Tetragonal SrZrB12 from first principles

The starting structure is that of LaB6 (Pm-3m), with La replaced by equal parts of Sr and Zr in one ordered arrangement.

Method
The geometry is from PBE (GPAW, 550 eV cutoff) under symmetry constraints. Values from the machine-learned potential PET-OMat-S follow a separate relaxation.

Computing times, on virtual CPUs of a shared server
Method | k-points | One run
PBE (GPAW) | 8×8×4 | 3.6 min on 4 CPUs
r2SCAN (VASP) | 8×8×4 | not given
PET-OMat-S | n/a | under 1 s on 1 CPU
One run is the wall time to compute the 14-atom cell from scratch, at fixed geometry with those k-points, plus any analysis of its bands, orbitals and charges, which differs between methods.

A machine-learned potential finds that this structure, once disturbed, distorts and gains at least 40 meV per atom. The density of states is a broadened average over interpolated bands, and can be 20% or more from the value at the Fermi level itself.

Structure
The crystal is tetragonal (P4/mmm). Its primitive cell in fractional coordinates:
a, b, c = 4.114, 4.114, 8.235 Å; α, β, γ = 90°, 90°, 90°
B 0.5 0.5 0.403
B 0.5 0.5 0.1029
B 0.5 0.8004 0.2553
B 0.5 0.1996 0.2553
B 0.1996 0.5 0.2553
B 0.8004 0.5 0.2553
B 0.5 0.5 0.8971
B 0.5 0.5 0.597
B 0.5 0.8004 0.7447
B 0.5 0.1996 0.7447
B 0.1996 0.5 0.7447
B 0.8004 0.5 0.7447
Sr 0 0 0
Zr 0 0 0.5

Properties
Property | PBE | PET-OMat-S
Formation energy (eV/atom) | −0.252 | −0.240
Volume per atom (Å³) | 9.96 | 9.95
Bulk modulus (GPa) | n/a | 160
Density of states within 0.4 eV of E_F (states/eV per atom) | 0.14 | n/a

It has no band gap in PBE, and the states at the Fermi level are mainly Zr d.

Stability
At 0 K, PET-OMat-S finds it unstable, with imaginary vibration at the zone centre (down to 125i cm⁻¹).